Relaxed structures: Rb2ScAgBr6

The Sc and Ag atoms of Rb2ScAgBr6 were arranged in different patterns on the sites that they share. All patterns used one cell of 20 atoms with 4 of these sites, and the atoms and the lattice relaxed.

Rb2ScAgBr6 (I4/mmm), relaxed in PBE (GPAW):
{"group": "I4/mmm", "cell": {"a": 7.815, "c": 11.043}, "sites": [["Ag", "2b", 0, 0, 0.5], ["Br", "4e", 0, 0, 0.2411], ["Br", "8h", 0.2409, 0.2409, 0], ["Rb", "4d", 0, 0.5, 0.25], ["Sc", "2a", 0, 0, 0]]}

Rb2ScAgBr6 (P4/mmm), P4/mmm order with 67% unlike pairs, relaxed in PBE (GPAW):
{"group": "P4/mmm", "cell": {"a": 7.965, "c": 5.404}, "sites": [["Ag", "1c", 0.5, 0.5, 0], ["Br", "1b", 0, 0, 0.5], ["Br", "1d", 0.5, 0.5, 0.5], ["Br", "4j", 0.2334, 0.2334, 0], ["Rb", "2e", 0, 0.5, 0.5], ["Sc", "1a", 0, 0, 0]]}

Rb2ScAgBr6 (P4/mmm), P4/mmm order with 33% unlike pairs, relaxed in PBE (GPAW):
{"group": "P4/mmm", "cell": {"a": 5.444, "c": 11.708}, "sites": [["Ag", "1b", 0, 0, 0.5], ["Br", "2e", 0, 0.5, 0.5], ["Br", "2f", 0, 0.5, 0], ["Br", "2g", 0, 0, 0.2222], ["Rb", "2h", 0.5, 0.5, 0.2975], ["Sc", "1a", 0, 0, 0]]}
